Relaxed structures: HgTe

Biaxial strain was applied to HgTe in the (110) plane. Positive strain is tensile. The atoms and the rest of the lattice relaxed, so that the only stress is the imposed one.

HgTe (F-43m), relaxed in vdW-DF3-opt2 (Quantum ESPRESSO):
{"group": "F-43m", "cell": {"a": 6.6}, "sites": [["Hg", "4a", 0, 0, 0], ["Te", "4c", 0.25, 0.25, 0.25]]}

HgTe (F-43m), relaxed in PBEsol+SOC (VASP):
{"group": "F-43m", "cell": {"a": 6.505}, "sites": [["Hg", "4a", 0, 0, 0], ["Te", "4d", 0.25, 0.25, 0.75]]}

HgTe (F-43m), relaxed in r2SCAN+D3(BJ)+SOC (our DFT code):
{"group": "F-43m", "cell": {"a": 6.509}, "sites": [["Hg", "4a", 0, 0, 0], ["Te", "4d", 0.25, 0.25, 0.75]]}

HgTe (F-43m), +0.5% biaxial strain in the (110) plane, relaxed in r2SCAN (our DFT code):
{"group": "Imm2", "cell": {"a": 4.626, "b": 4.672, "c": 6.608}, "sites": [["Hg", "2a", 0, 0, 0.9989], ["Te", "2b", 0, 0.5, 0.7511]]}

HgTe (F-43m), +0.5% biaxial strain in the (110) plane, relaxed in PBEsol (our DFT code):
{"group": "Imm2", "cell": {"a": 4.581, "b": 4.627, "c": 6.544}, "sites": [["Hg", "2a", 0, 0, 0.9989], ["Te", "2b", 0, 0.5, 0.7511]]}

HgTe (F-43m), +0.5% biaxial strain in the (110) plane, relaxed in vdW-DF3-opt2 (Quantum ESPRESSO):
{"group": "Imm2", "cell": {"a": 4.642, "b": 4.69, "c": 6.633}, "sites": [["Hg", "2a", 0, 0, 0.9988], ["Te", "2b", 0, 0.5, 0.7512]]}

HgTe (F-43m), +0.5% biaxial strain in the (110) plane, relaxed in PBEsol+SOC (VASP):
{"group": "Imm2", "cell": {"a": 4.578, "b": 4.623, "c": 6.537}, "sites": [["Hg", "2a", 0, 0, 0.0011], ["Te", "2b", 0, 0.5, 0.2489]]}

HgTe (F-43m), +0.5% biaxial strain in the (110) plane, relaxed in r2SCAN+D3(BJ)+SOC (our DFT code):
{"group": "Imm2", "cell": {"a": 4.58, "b": 4.626, "c": 6.542}, "sites": [["Hg", "2a", 0, 0, 0.0011], ["Te", "2b", 0, 0.5, 0.2489]]}

HgTe (F-43m), +1% biaxial strain in the (110) plane, relaxed in r2SCAN (our DFT code):
{"group": "Imm2", "cell": {"a": 4.605, "b": 4.696, "c": 6.64}, "sites": [["Hg", "2a", 0, 0, 0.9979], ["Te", "2b", 0, 0.5, 0.7521]]}

HgTe (F-43m), +1% biaxial strain in the (110) plane, relaxed in PBEsol (our DFT code):
{"group": "Imm2", "cell": {"a": 4.56, "b": 4.65, "c": 6.576}, "sites": [["Hg", "2a", 0, 0, 0.9979], ["Te", "2b", 0, 0.5, 0.7521]]}

HgTe (F-43m), +1% biaxial strain in the (110) plane, relaxed in vdW-DF3-opt2 (Quantum ESPRESSO):
{"group": "Imm2", "cell": {"a": 4.62, "b": 4.713, "c": 6.666}, "sites": [["Hg", "2a", 0, 0, 0.9978], ["Te", "2b", 0, 0.5, 0.7522]]}

HgTe (F-43m), +1% biaxial strain in the (110) plane, relaxed in PBEsol+SOC (VASP):
{"group": "Imm2", "cell": {"a": 4.557, "b": 4.646, "c": 6.57}, "sites": [["Hg", "2a", 0, 0, 0.998], ["Te", "2b", 0, 0.5, 0.752]]}

HgTe (F-43m), +1% biaxial strain in the (110) plane, relaxed in r2SCAN+D3(BJ)+SOC (our DFT code):
{"group": "Imm2", "cell": {"a": 4.559, "b": 4.649, "c": 6.575}, "sites": [["Hg", "2a", 0, 0, 0.0022], ["Te", "2b", 0, 0.5, 0.2478]]}

HgTe (F-43m), +1.5% biaxial strain in the (110) plane, relaxed in r2SCAN (our DFT code):
{"group": "Imm2", "cell": {"a": 4.585, "b": 4.719, "c": 6.673}, "sites": [["Hg", "2a", 0, 0, 0.997], ["Te", "2b", 0, 0.5, 0.753]]}

HgTe (F-43m), +1.5% biaxial strain in the (110) plane, relaxed in PBEsol (our DFT code):
{"group": "Imm2", "cell": {"a": 4.54, "b": 4.673, "c": 6.609}, "sites": [["Hg", "2a", 0, 0, 0.997], ["Te", "2b", 0, 0.5, 0.753]]}

HgTe (F-43m), +1.5% biaxial strain in the (110) plane, relaxed in vdW-DF3-opt2 (Quantum ESPRESSO):
{"group": "Imm2", "cell": {"a": 4.599, "b": 4.737, "c": 6.699}, "sites": [["Hg", "2a", 0, 0, 0.0032], ["Te", "2b", 0, 0.5, 0.2468]]}

HgTe (F-43m), +1.5% biaxial strain in the (110) plane, relaxed in PBEsol+SOC (VASP):
{"group": "Imm2", "cell": {"a": 4.537, "b": 4.669, "c": 6.602}, "sites": [["Hg", "2a", 0, 0, 0.9971], ["Te", "2b", 0, 0.5, 0.7529]]}

HgTe (F-43m), +1.5% biaxial strain in the (110) plane, relaxed in r2SCAN+D3(BJ)+SOC (our DFT code):
{"group": "Imm2", "cell": {"a": 4.538, "b": 4.672, "c": 6.607}, "sites": [["Hg", "2a", 0, 0, 0.9968], ["Te", "2b", 0, 0.5, 0.7532]]}

HgTe (F-43m), +1.5% biaxial strain in the (110) plane, other dimensions held, relaxed in r2SCAN (our DFT code):
{"group": "Imm2", "cell": {"a": 4.649, "b": 4.719, "c": 6.673}, "sites": [["Hg", "2a", 0, 0, 0.9985], ["Te", "2b", 0, 0.5, 0.7515]]}

HgTe (F-43m), +1.5% biaxial strain in the (110) plane, other dimensions held, relaxed in PBEsol (our DFT code):
{"group": "Imm2", "cell": {"a": 4.604, "b": 4.673, "c": 6.609}, "sites": [["Hg", "2a", 0, 0, 0.9985], ["Te", "2b", 0, 0.5, 0.7515]]}

HgTe (F-43m), +1.5% biaxial strain in the (110) plane, other dimensions held, relaxed in vdW-DF3-opt2 (Quantum ESPRESSO):
{"group": "Imm2", "cell": {"a": 4.667, "b": 4.737, "c": 6.699}, "sites": [["Hg", "2a", 0, 0, 0.0016], ["Te", "2b", 0, 0.5, 0.2484]]}

HgTe (F-43m), +1.5% biaxial strain in the (110) plane, other dimensions held, relaxed in PBEsol+SOC (VASP):
{"group": "Imm2", "cell": {"a": 4.6, "b": 4.669, "c": 6.602}, "sites": [["Hg", "2a", 0, 0, 0.9985], ["Te", "2b", 0, 0.5, 0.7515]]}

HgTe (F-43m), +1.5% biaxial strain in the (110) plane, other dimensions held, relaxed in r2SCAN+D3(BJ)+SOC (our DFT code):
{"group": "Imm2", "cell": {"a": 4.603, "b": 4.672, "c": 6.607}, "sites": [["Hg", "2a", 0, 0, 0.9984], ["Te", "2b", 0, 0.5, 0.7516]]}
